Relaxed structures: KBrCl2

In KBrCl2, every Cl atom was replaced by F or I. Each began in the structure of KBrCl2, and the atoms and the lattice relaxed within its symmetry.

KBrCl2 (P63/mmc), relaxed in LDA (our DFT code):
{"group": "P6_3/mmc", "cell": {"a": 4.835, "c": 14.278}, "sites": [["Br", "2c", "1/3", "2/3", 0.25], ["Cl", "4f", "1/3", "2/3", 0.0834], ["K", "2a", 0, 0, 0]]}

KBrCl2 (P63/mmc), relaxed in r2SCAN+D3(BJ) (our DFT code):
{"group": "P6_3/mmc", "cell": {"a": 4.92, "c": 14.838}, "sites": [["Br", "2c", "1/3", "2/3", 0.25], ["Cl", "4f", "1/3", "2/3", 0.0878], ["K", "2a", 0, 0, 0]]}

KBrF2 (P63/mmc), relaxed in PBEsol (VASP):
{"group": "P6_3/mmc", "cell": {"a": 4.282, "c": 12.003}, "sites": [["Br", "2c", "1/3", "2/3", 0.25], ["F", "4f", "1/3", "2/3", 0.0849], ["K", "2a", 0, 0, 0]]}

KBrF2 (P63/mmc), relaxed in LDA (our DFT code):
{"group": "P6_3/mmc", "cell": {"a": 4.137, "c": 11.693}, "sites": [["Br", "2c", "1/3", "2/3", 0.25], ["F", "4f", "1/3", "2/3", 0.0823], ["K", "2a", 0, 0, 0]]}

KBrF2 (P63/mmc), relaxed in r2SCAN+D3(BJ) (our DFT code):
{"group": "P6_3/mmc", "cell": {"a": 4.286, "c": 11.765}, "sites": [["Br", "2c", "1/3", "2/3", 0.25], ["F", "4f", "1/3", "2/3", 0.0819], ["K", "2a", 0, 0, 0]]}

KBrI2 (P63/mmc), relaxed in PBEsol (VASP):
{"group": "P6_3/mmc", "cell": {"a": 5.66, "c": 16.385}, "sites": [["Br", "2c", "1/3", "2/3", 0.25], ["I", "4f", "1/3", "2/3", 0.083], ["K", "2a", 0, 0, 0]]}

KBrI2 (P63/mmc), relaxed in LDA (our DFT code):
{"group": "P6_3/mmc", "cell": {"a": 5.436, "c": 16.27}, "sites": [["Br", "2c", "1/3", "2/3", 0.25], ["I", "4f", "1/3", "2/3", 0.083], ["K", "2a", 0, 0, 0]]}

KBrI2 (P63/mmc), relaxed in r2SCAN+D3(BJ) (our DFT code):
{"group": "P6_3/mmc", "cell": {"a": 5.475, "c": 17.118}, "sites": [["Br", "2c", "1/3", "2/3", 0.25], ["I", "4f", "1/3", "2/3", 0.0895], ["K", "2a", 0, 0, 0]]}
